Relaxed structures: TiMoSn

Films of TiMoSn with (110) faces were cut to different thicknesses. Each has the bulk's composition, and bare surfaces. Indices refer to the conventional cell of the ordered crystal (I4/mmm). The in-plane lattice was held at the bulk's, and all atoms relaxed.

TiMoSn (I4/mmm), relaxed in PBEsol:
{"group": "I4/mmm", "cell": {"a": 3.139, "c": 22.647}, "sites": [["Mo", "4e", 0, 0, 0.2826], ["Sn", "4e", 0, 0, 0.4366], ["Ti", "4e", 0, 0, 0.147]]}

The (110) surface of TiMoSn (I4/mmm), 4.4 Å film, relaxed in r2SCAN:
12
Lattice="4.4801 0 0 -2.24 11.3788 0 0 0 15.2199" pbc="T T F"
Sn 0 1.584 6.527
Ti 2.24 3.518 6.481
Ti 0 7.861 6.481
Sn 2.24 9.795 6.527
Mo 0 4.968 6.587
Mo 2.24 6.41 6.587
Mo 2.24 4.968 8.633
Mo 0 6.41 8.633
Sn 2.24 1.584 8.693
Ti 0 3.518 8.739
Ti 2.24 7.861 8.739
Sn 0 9.795 8.693

The (110) surface of TiMoSn (I4/mmm), 4.4 Å film, relaxed in PBEsol:
12
Lattice="4.4397 0 0 -2.2199 11.3233 0 0 0 15.2199" pbc="T T F"
Sn 0 1.576 6.525
Ti 2.22 3.497 6.49
Ti 0 7.826 6.49
Sn 2.22 9.747 6.525
Mo 0 4.944 6.595
Mo 2.22 6.38 6.595
Mo 2.22 4.944 8.625
Mo 0 6.38 8.625
Sn 2.22 1.576 8.695
Ti 0 3.497 8.73
Ti 2.22 7.826 8.73
Sn 0 9.747 8.695

The (110) surface of TiMoSn (I4/mmm), 6.7 Å film, relaxed in r2SCAN:
18
Lattice="4.4801 0 0 -2.24 11.3788 0 0 0 17.4399" pbc="T T F"
Sn 0 1.613 6.328
Sn 2.24 9.766 6.328
Ti 2.24 3.445 6.49
Ti 0 7.934 6.49
Mo 0 4.994 6.608
Mo 2.24 6.385 6.608
Sn 2.24 1.447 8.72
Ti 0 3.357 8.72
Mo 2.24 4.921 8.72
Mo 0 6.458 8.72
Ti 2.24 8.022 8.72
Sn 0 9.932 8.72
Mo 0 4.994 10.831
Mo 2.24 6.385 10.831
Ti 2.24 3.445 10.95
Ti 0 7.934 10.95
Sn 0 1.613 11.112
Sn 2.24 9.766 11.112

The (110) surface of TiMoSn (I4/mmm), 6.7 Å film, relaxed in PBEsol:
18
Lattice="4.4397 0 0 -2.2199 11.3233 0 0 0 17.4399" pbc="T T F"
Sn 0 1.583 6.354
Sn 2.22 9.74 6.354
Ti 2.22 3.43 6.52
Ti 0 7.893 6.52
Mo 0 4.973 6.625
Mo 2.22 6.35 6.625
Sn 2.22 1.434 8.72
Ti 0 3.334 8.72
Mo 2.22 4.894 8.72
Mo 0 6.429 8.72
Ti 2.22 7.99 8.72
Sn 0 9.889 8.72
Mo 0 4.973 10.814
Mo 2.22 6.35 10.814
Ti 2.22 3.43 10.92
Ti 0 7.893 10.92
Sn 0 1.583 11.086
Sn 2.22 9.74 11.086

The (110) surface of TiMoSn (I4/mmm), 8.9 Å film, relaxed in r2SCAN:
24
Lattice="4.4801 0 0 -2.24 11.3788 0 0 0 19.6598" pbc="T T F"
Sn 0 1.64 6.285
Sn 2.24 9.738 6.285
Ti 2.24 3.478 6.494
Ti 0 7.901 6.494
Mo 0 5 6.625
Mo 2.24 6.378 6.625
Sn 2.24 1.438 8.618
Sn 0 9.941 8.618
Ti 0 3.312 8.744
Mo 2.24 4.924 8.737
Mo 0 6.455 8.737
Ti 2.24 8.067 8.744
Ti 2.24 3.312 10.916
Mo 0 4.924 10.923
Mo 2.24 6.455 10.923
Ti 0 8.067 10.916
Sn 0 1.438 11.042
Sn 2.24 9.941 11.042
Mo 2.24 5 13.034
Mo 0 6.378 13.034
Ti 0 3.478 13.166
Ti 2.24 7.901 13.166
Sn 2.24 1.64 13.375
Sn 0 9.738 13.375

The (110) surface of TiMoSn (I4/mmm), 8.9 Å film, relaxed in PBEsol:
24
Lattice="4.4397 0 0 -2.2199 11.3233 0 0 0 19.6598" pbc="T T F"
Sn 0 1.612 6.321
Sn 2.22 9.711 6.321
Ti 2.22 3.467 6.517
Ti 0 7.857 6.517
Mo 0 4.976 6.652
Mo 2.22 6.347 6.652
Sn 2.22 1.434 8.626
Sn 0 9.889 8.626
Ti 0 3.303 8.75
Mo 2.22 4.899 8.748
Mo 0 6.424 8.748
Ti 2.22 8.02 8.75
Ti 2.22 3.303 10.91
Mo 0 4.899 10.912
Mo 2.22 6.424 10.912
Ti 0 8.02 10.91
Sn 0 1.434 11.034
Sn 2.22 9.889 11.034
Mo 2.22 4.976 13.008
Mo 0 6.347 13.008
Ti 0 3.467 13.142
Ti 2.22 7.857 13.142
Sn 2.22 1.612 13.339
Sn 0 9.711 13.339
